Relaxed structures: Sr2La4Sn3O2

Films of Sr2La4Sn3O2 with (101) faces were cut to different thicknesses. Each has the bulk's composition, and bare surfaces. Indices refer to the conventional cell of the ordered crystal (I4/mmm). The in-plane lattice was held at the bulk's, and all atoms relaxed.

Sr2La4Sn3O2 (I4/mmm), relaxed in PBEsol:
{"group": "I4/mmm", "cell": {"a": 4.933, "c": 26.079}, "sites": [["La", "8g", 0, 0.5, 0.0857], ["O", "4e", 0, 0, 0.4018], ["Sn", "2a", 0, 0, 0], ["Sn", "4e", 0, 0, 0.1709], ["Sr", "4e", 0, 0, 0.3012]]}

Sr2La4Sn3O2 (I4/mmm), relaxed in r2SCAN+rVV10:
{"group": "I4/mmm", "cell": {"a": 4.983, "c": 26.302}, "sites": [["La", "8g", 0, 0.5, 0.0856], ["O", "4e", 0, 0, 0.4022], ["Sn", "2a", 0, 0, 0], ["Sn", "4e", 0, 0, 0.1711], ["Sr", "4e", 0, 0, 0.301]]}

The (101) surface of Sr2La4Sn3O2 (I4/mmm), 4.8 Å film, relaxed in r2SCAN:
11
Lattice="5.0055 0 0 -2.5027 13.4513 0 0 0 17.0158" pbc="T T F"
La 0 1.598 6.641
O 2.503 1.888 6.955
Sr 2.503 4.652 7.33
La 0 10.235 7.836
Sn 2.503 8.031 7.86
Sn 2.503 12.522 8.508
La 2.503 1.357 9.18
Sn 0 3.561 9.156
Sr 0 6.941 9.686
O 0 9.705 10.061
La 2.503 9.995 10.375

The (101) surface of Sr2La4Sn3O2 (I4/mmm), 4.8 Å film, relaxed in PBEsol:
11
Lattice="4.9329 0 0 -2.4664 13.2708 0 0 0 17.0158" pbc="T T F"
La 0 1.582 6.636
O 2.466 1.841 6.958
Sr 2.466 4.603 7.299
Sn 2.466 7.926 7.865
La 0 10.105 7.85
Sn 2.466 12.354 8.508
La 2.466 1.332 9.166
Sn 0 3.511 9.151
Sr 0 6.834 9.716
O 0 9.596 10.058
La 2.466 9.855 10.38

The (101) surface of Sr2La4Sn3O2 (I4/mmm), 4.8 Å film, relaxed in r2SCAN+rVV10:
11
Lattice="4.9834 0 0 -2.4917 13.3851 0 0 0 17.0158" pbc="T T F"
La 0 1.595 6.627
O 2.492 1.875 6.961
Sr 2.492 4.64 7.3
La 0 10.186 7.835
Sn 2.492 7.989 7.866
Sn 2.492 12.46 8.508
La 2.492 1.35 9.181
Sn 0 3.547 9.15
Sr 0 6.896 9.716
O 0 9.661 10.054
La 2.492 9.941 10.389

The (101) surface of Sr2La4Sn3O2 (I4/mmm), 9.7 Å film, relaxed in r2SCAN:
22
Lattice="5.0055 0 0 -2.5027 13.4513 0 0 0 21.8627" pbc="T T F"
La 0 1.646 6.588
O 2.503 2.003 6.811
Sr 2.503 4.547 7.439
Sn 2.503 7.919 7.779
La 0 10.023 7.836
Sn 2.503 12.406 8.266
La 2.503 1.003 9.039
Sn 0 3.407 9.319
Sr 0 6.895 10.012
O 0 9.622 10.28
La 2.503 9.858 10.359
La 0 0.805 11.504
O 2.503 1.041 11.583
Sr 2.503 3.768 11.85
Sn 2.503 7.257 12.543
La 0 9.66 12.824
Sn 2.503 11.709 13.597
La 2.503 0.641 14.026
Sn 0 2.744 14.083
Sr 0 6.116 14.424
O 0 8.661 15.052
La 2.503 9.018 15.274

The (101) surface of Sr2La4Sn3O2 (I4/mmm), 9.7 Å film, relaxed in PBEsol:
22
Lattice="4.9329 0 0 -2.4664 13.2708 0 0 0 21.8627" pbc="T T F"
La 0 1.632 6.629
O 2.466 1.996 6.81
Sr 2.466 4.484 7.435
Sn 2.466 7.814 7.826
La 0 9.897 7.934
Sn 2.466 12.225 8.29
La 2.466 0.997 9.05
Sn 0 3.36 9.332
Sr 0 6.784 10.054
O 0 9.498 10.302
La 2.466 9.756 10.416
La 0 0.764 11.446
O 2.466 1.022 11.561
Sr 2.466 3.736 11.808
Sn 2.466 7.16 12.531
La 0 9.524 12.813
Sn 2.466 11.566 13.573
La 2.466 0.623 13.929
Sn 0 2.707 14.036
Sr 0 6.036 14.428
O 0 8.524 15.053
La 2.466 8.889 15.234

The (101) surface of Sr2La4Sn3O2 (I4/mmm), 9.7 Å film, relaxed in r2SCAN+rVV10:
22
Lattice="4.9834 0 0 -2.4917 13.3851 0 0 0 21.8627" pbc="T T F"
La 0 1.641 6.592
O 2.492 2 6.812
Sr 2.492 4.532 7.437
Sn 2.492 7.882 7.795
La 0 9.982 7.844
Sn 2.492 12.344 8.277
La 2.492 1.002 9.047
Sn 0 3.393 9.325
Sr 0 6.858 10.022
O 0 9.575 10.286
La 2.492 9.818 10.371
La 0 0.793 11.492
O 2.492 1.036 11.577
Sr 2.492 3.753 11.841
Sn 2.492 7.218 12.538
La 0 9.609 12.816
Sn 2.492 11.652 13.586
La 2.492 0.629 14.019
Sn 0 2.729 14.068
Sr 0 6.079 14.426
O 0 8.611 15.05
La 2.492 8.97 15.271

The (101) surface of Sr2La4Sn3O2 (I4/mmm), 14.5 Å film, relaxed in r2SCAN:
33
Lattice="5.0055 0 0 -2.5027 13.4513 0 0 0 26.7097" pbc="T T F"
La 0 1.663 6.546
O 2.503 2.027 6.733
Sr 2.503 4.555 7.394
Sn 2.503 7.906 7.705
La 0 9.981 7.829
Sn 2.503 12.384 8.218
La 2.503 1.002 8.953
Sn 0 3.393 9.29
Sr 0 6.848 9.984
O 0 9.515 10.268
La 2.503 9.812 10.364
La 0 0.762 11.386
O 2.503 1.031 11.44
Sr 2.503 3.71 11.895
Sn 2.503 7.161 12.537
La 0 9.403 12.846
Sn 2.503 11.593 13.355
La 2.503 0.331 13.864
Sn 0 2.573 14.173
Sr 0 6.025 14.815
O 0 8.704 15.27
La 2.503 8.972 15.324
La 2.503 13.374 16.346
O 2.503 0.219 16.442
Sr 2.503 2.886 16.725
Sn 2.503 6.341 17.419
La 0 8.732 17.757
Sn 2.503 10.802 18.492
La 0 13.204 18.88
Sn 0 1.829 19.005
Sr 0 5.179 19.315
O 0 7.707 19.976
La 2.503 8.071 20.164

The (101) surface of Sr2La4Sn3O2 (I4/mmm), 14.5 Å film, relaxed in PBEsol:
33
Lattice="4.9329 0 0 -2.4664 13.2708 0 0 0 26.7097" pbc="T T F"
La 0 1.642 6.625
O 2.466 2.012 6.784
Sr 2.466 4.485 7.439
Sn 2.466 7.801 7.798
La 0 9.863 7.929
Sn 2.466 12.208 8.286
La 2.466 0.988 9.013
Sn 0 3.347 9.344
Sr 0 6.75 10.027
O 0 9.396 10.317
La 2.466 9.701 10.422
La 0 0.752 11.395
O 2.466 1.028 11.469
Sr 2.466 3.67 11.902
Sn 2.466 7.068 12.544
La 0 9.269 12.859
Sn 2.466 11.437 13.355
La 2.466 0.334 13.851
Sn 0 2.536 14.166
Sr 0 5.934 14.808
O 0 8.576 15.241
La 2.466 8.852 15.315
La 2.466 13.173 16.288
O 2.466 0.207 16.393
Sr 2.466 2.854 16.683
Sn 2.466 6.257 17.365
La 0 8.615 17.696
Sn 2.466 10.667 18.423
La 0 13.012 18.78
Sn 0 1.802 18.912
Sr 0 5.118 19.271
O 0 7.592 19.925
La 2.466 7.961 20.085

The (101) surface of Sr2La4Sn3O2 (I4/mmm), 14.5 Å film, relaxed in r2SCAN+rVV10:
33
Lattice="4.9834 0 0 -2.4917 13.3851 0 0 0 26.7097" pbc="T T F"
La 0 1.653 6.557
O 2.492 2.015 6.746
Sr 2.492 4.541 7.401
Sn 2.492 7.866 7.725
La 0 9.939 7.847
Sn 2.492 12.317 8.241
La 2.492 1 8.968
Sn 0 3.378 9.303
Sr 0 6.809 10.005
O 0 9.465 10.284
La 2.492 9.766 10.385
La 0 0.754 11.389
O 2.492 1.029 11.445
Sr 2.492 3.696 11.897
Sn 2.492 7.118 12.543
La 0 9.356 12.85
Sn 2.492 11.536 13.355
La 2.492 0.33 13.86
Sn 0 2.568 14.167
Sr 0 5.99 14.813
O 0 8.658 15.265
La 2.492 8.932 15.32
La 2.492 13.305 16.324
O 2.492 0.221 16.426
Sr 2.492 2.877 16.705
Sn 2.492 6.308 17.406
La 0 8.687 17.741
Sn 2.492 10.754 18.469
La 0 13.132 18.862
Sn 0 1.82 18.985
Sr 0 5.146 19.309
O 0 7.671 19.963
La 2.492 8.033 20.153
